Relaxed structures: TaNbVN3

In TaNbVN3, one N atom in 12 (next to 3 Ta and 3 V) was replaced by C, O or S. All runs used one cell of 24 atoms, in which the atoms and the lattice relaxed.

C substituting for N (next to 3 Ta and 3 V) in TaNbVN3 (P3m1), 1 in 12, relaxed in LDA (VASP):
{"group": "P3m1", "cell": {"a": 5.731, "c": 8.296}, "sites": [["C", "1a", 0, 0, 0.3476], ["N", "1a", 0, 0, 0.6549], ["N", "1a", 0, 0, 0.9998], ["N", "3d", 0.0009, 0.5004, 0.3453], ["N", "3d", 0.5006, 0.0012, 0.6547], ["N", "3d", 0.5007, 0.0013, 0.9996], ["Nb", "1c", "2/3", "1/3", 0.8264], ["Nb", "3d", 0.1666, 0.3332, 0.8265], ["Ta", "1c", "2/3", "1/3", 0.173], ["Ta", "3d", 0.1666, 0.3331, 0.1732], ["V", "1c", "2/3", "1/3", 0.5003], ["V", "3d", 0.1669, 0.3339, 0.5001]]}

O substituting for N (next to 3 Ta and 3 V) in TaNbVN3 (P3m1), 1 in 12, relaxed in LDA (VASP):
{"group": "P3m1", "cell": {"a": 5.718, "c": 8.318}, "sites": [["N", "1a", 0, 0, 0.0013], ["N", "1a", 0, 0, 0.6522], ["N", "3d", 0.0006, 0.5003, 0.3449], ["N", "3d", 0.0008, 0.5004, 0.0012], ["N", "3d", 0.0009, 0.5004, 0.6542], ["Nb", "1c", "2/3", "1/3", 0.8269], ["Nb", "3d", 0.1665, 0.333, 0.8267], ["O", "1a", 0, 0, 0.3431], ["Ta", "1c", "2/3", "1/3", 0.1735], ["Ta", "3d", 0.1678, 0.3356, 0.1716], ["V", "1c", "2/3", "1/3", 0.5006], ["V", "3d", 0.1692, 0.3383, 0.5021]]}

S substituting for N (next to 3 Ta and 3 V) in TaNbVN3 (P3m1), 1 in 12, relaxed in LDA (VASP):
{"group": "P3m1", "cell": {"a": 5.791, "c": 8.396}, "sites": [["N", "1a", 0, 0, 0.6615], ["N", "1a", 0, 0, 0.9985], ["N", "3d", 0.0046, 0.5023, 0.3427], ["N", "3d", 0.5004, 0.0007, 0.657], ["N", "3d", 0.5015, 0.0031, 0.9978], ["Nb", "1c", "2/3", "1/3", 0.8258], ["Nb", "3d", 0.1658, 0.3316, 0.8265], ["S", "1a", 0, 0, 0.3545], ["Ta", "1c", "2/3", "1/3", 0.1728], ["Ta", "3d", 0.1716, 0.3431, 0.1657], ["V", "1c", "2/3", "1/3", 0.4997], ["V", "3d", 0.1783, 0.3567, 0.5061]]}
